Relaxed structures: Mg4AlNbO8

One point defect at a time was put into Mg4AlNbO8: Mg vacancy; Al vacancy; Nb vacancy. The perfect cell has 56 atoms. Its lattice was held, and the atoms relaxed.

Mg4AlNbO8 (F-43m), relaxed in r2SCAN+rVV10:
{"group": "F-43m", "cell": {"a": 8.342}, "sites": [["Al", "4c", 0.25, 0.25, 0.25], ["Mg", "16e", 0.1204, 0.1204, 0.8796], ["Nb", "4b", 0, 0, 0.5], ["O", "16e", 0.1252, 0.1252, 0.1252], ["O", "16e", 0.1288, 0.1288, 0.6288]]}

A neutral Mg vacancy in Mg4AlNbO8 (F-43m), 56-atom cell, spin-polarized, relaxed in r2SCAN:
{"group": "R3m", "cell": {"a": 11.824, "c": 14.481}, "sites": [["Al", "3a", 0, 0, 0.2482], ["Al", "9b", 0.0109, 0.5054, 0.2484], ["Mg", "9b", 0.0808, 0.1616, 0.0371], ["Mg", "9b", 0.1669, 0.3338, 0.212], ["Mg", "9b", 0.1704, 0.0852, 0.7134], ["Mg", "18c", 0.0056, 0.2525, 0.3723], ["Nb", "3a", 0, 0, 0.5023], ["Nb", "9b", 0.169, 0.338, 0.8327], ["O", "3a", 0, 0, 0.1223], ["O", "3a", 0, 0, 0.6313], ["O", "9b", 0.0004, 0.5002, 0.629], ["O", "9b", 0.0027, 0.5014, 0.1255], ["O", "9b", 0.0831, 0.1661, 0.2899], ["O", "9b", 0.0862, 0.1724, 0.7896], ["O", "9b", 0.1699, 0.0849, 0.457], ["O", "9b", 0.1811, 0.0906, 0.9656], ["O", "18c", 0.0075, 0.2538, 0.1221], ["O", "18c", 0.0865, 0.4179, 0.2915]]}

A neutral Mg vacancy in Mg4AlNbO8 (F-43m), 56-atom cell, spin-polarized, relaxed in PBEsol:
{"group": "R3m", "cell": {"a": 11.837, "c": 14.498}, "sites": [["Al", "3a", 0, 0, 0.2481], ["Al", "9b", 0.0099, 0.505, 0.2489], ["Mg", "9b", 0.0805, 0.161, 0.0356], ["Mg", "9b", 0.1667, 0.3334, 0.2119], ["Mg", "9b", 0.1705, 0.0853, 0.714], ["Mg", "18c", 0.0055, 0.2523, 0.3725], ["Nb", "3a", 0, 0, 0.5025], ["Nb", "9b", 0.1696, 0.3392, 0.8322], ["O", "3a", 0, 0, 0.1223], ["O", "3a", 0, 0, 0.6312], ["O", "9b", 0.0032, 0.5016, 0.1256], ["O", "9b", 0.0831, 0.1662, 0.2902], ["O", "9b", 0.0868, 0.1736, 0.7892], ["O", "9b", 0.1668, 0.3337, 0.9615], ["O", "9b", 0.1695, 0.0848, 0.4573], ["O", "9b", 0.1819, 0.0909, 0.9659], ["O", "18c", 0.008, 0.2541, 0.1222], ["O", "18c", 0.0871, 0.4179, 0.2918]]}

A neutral Mg vacancy in Mg4AlNbO8 (F-43m), 56-atom cell, spin-polarized, relaxed in r2SCAN+rVV10:
{"group": "R3m", "cell": {"a": 11.797, "c": 14.449}, "sites": [["Al", "3a", 0, 0, 0.2482], ["Al", "9b", 0.0107, 0.5054, 0.2483], ["Mg", "9b", 0.0808, 0.1615, 0.0371], ["Mg", "9b", 0.1669, 0.3338, 0.2119], ["Mg", "9b", 0.1703, 0.0851, 0.7135], ["Mg", "18c", 0.0056, 0.2524, 0.3723], ["Nb", "3a", 0, 0, 0.5022], ["Nb", "9b", 0.1689, 0.3378, 0.8328], ["O", "3a", 0, 0, 0.1223], ["O", "3a", 0, 0, 0.6314], ["O", "9b", 0.0003, 0.5002, 0.6292], ["O", "9b", 0.0027, 0.5014, 0.1254], ["O", "9b", 0.0831, 0.1662, 0.2899], ["O", "9b", 0.0858, 0.1716, 0.7899], ["O", "9b", 0.1702, 0.0851, 0.4569], ["O", "9b", 0.1806, 0.0903, 0.9653], ["O", "18c", 0.0076, 0.2539, 0.122], ["O", "18c", 0.0865, 0.4179, 0.2916]]}

A neutral Al vacancy in Mg4AlNbO8 (F-43m), 56-atom cell, spin-polarized, relaxed in r2SCAN:
{"group": "P-43m", "cell": {"a": 8.361}, "sites": [["Al", "3c", 0, 0.5, 0.5], ["Mg", "4e", 0.3709, 0.3709, 0.6291], ["Mg", "12i", 0.1306, 0.1306, 0.6232], ["Nb", "4e", 0.2474, 0.2474, 0.2474], ["O", "4e", 0.1419, 0.1419, 0.8581], ["O", "4e", 0.3765, 0.3765, 0.3765], ["O", "12i", 0.1203, 0.1203, 0.3781], ["O", "12i", 0.1259, 0.3768, 0.6232]]}

A neutral Al vacancy in Mg4AlNbO8 (F-43m), 56-atom cell, spin-polarized, relaxed in PBEsol:
{"group": "P-43m", "cell": {"a": 8.37}, "sites": [["Al", "3c", 0, 0.5, 0.5], ["Mg", "4e", 0.3709, 0.3709, 0.6291], ["Mg", "12i", 0.1306, 0.1306, 0.6239], ["Nb", "4e", 0.2474, 0.2474, 0.2474], ["O", "4e", 0.1425, 0.1425, 0.8575], ["O", "4e", 0.3763, 0.3763, 0.3763], ["O", "12i", 0.1208, 0.1208, 0.3783], ["O", "12i", 0.1265, 0.3771, 0.6229]]}

A neutral Al vacancy in Mg4AlNbO8 (F-43m), 56-atom cell, spin-polarized, relaxed in r2SCAN+rVV10:
{"group": "P-43m", "cell": {"a": 8.342}, "sites": [["Al", "3c", 0, 0.5, 0.5], ["Mg", "4e", 0.3709, 0.3709, 0.6291], ["Mg", "12i", 0.1304, 0.1304, 0.6235], ["Nb", "4e", 0.2474, 0.2474, 0.2474], ["O", "4e", 0.1408, 0.1408, 0.8592], ["O", "4e", 0.3767, 0.3767, 0.3767], ["O", "12i", 0.1202, 0.1202, 0.3784], ["O", "12i", 0.1258, 0.3765, 0.6235]]}

A neutral Nb vacancy in Mg4AlNbO8 (F-43m), 56-atom cell, spin-polarized, relaxed in r2SCAN:
{"group": "P-43m", "cell": {"a": 8.361}, "sites": [["Al", "4e", 0.2527, 0.2527, 0.2527], ["Mg", "4e", 0.121, 0.121, 0.879], ["Mg", "12i", 0.1194, 0.3806, 0.6194], ["Nb", "3d", 0, 0, 0.5], ["O", "4e", 0.1263, 0.1263, 0.1263], ["O", "4e", 0.3505, 0.3505, 0.6495], ["O", "12i", 0.1234, 0.3742, 0.3742], ["O", "12i", 0.1273, 0.1273, 0.6299]]}

A neutral Nb vacancy in Mg4AlNbO8 (F-43m), 56-atom cell, spin-polarized, relaxed in PBEsol:
{"group": "P-43m", "cell": {"a": 8.37}, "sites": [["Al", "4e", 0.2521, 0.2521, 0.2521], ["Mg", "4e", 0.1207, 0.1207, 0.8793], ["Mg", "12i", 0.1225, 0.3808, 0.6192], ["Nb", "3d", 0, 0, 0.5], ["O", "4e", 0.126, 0.126, 0.126], ["O", "4e", 0.3563, 0.3563, 0.6437], ["O", "12i", 0.1226, 0.3741, 0.3741], ["O", "12i", 0.1271, 0.1271, 0.6296]]}

A neutral Nb vacancy in Mg4AlNbO8 (F-43m), 56-atom cell, spin-polarized, relaxed in r2SCAN+rVV10:
{"group": "P-43m", "cell": {"a": 8.342}, "sites": [["Al", "4e", 0.2527, 0.2527, 0.2527], ["Mg", "4e", 0.121, 0.121, 0.879], ["Mg", "12i", 0.1197, 0.3807, 0.6193], ["Nb", "3d", 0, 0, 0.5], ["O", "4e", 0.1263, 0.1263, 0.1263], ["O", "4e", 0.3516, 0.3516, 0.6484], ["O", "12i", 0.1231, 0.3742, 0.3742], ["O", "12i", 0.1276, 0.1276, 0.63]]}
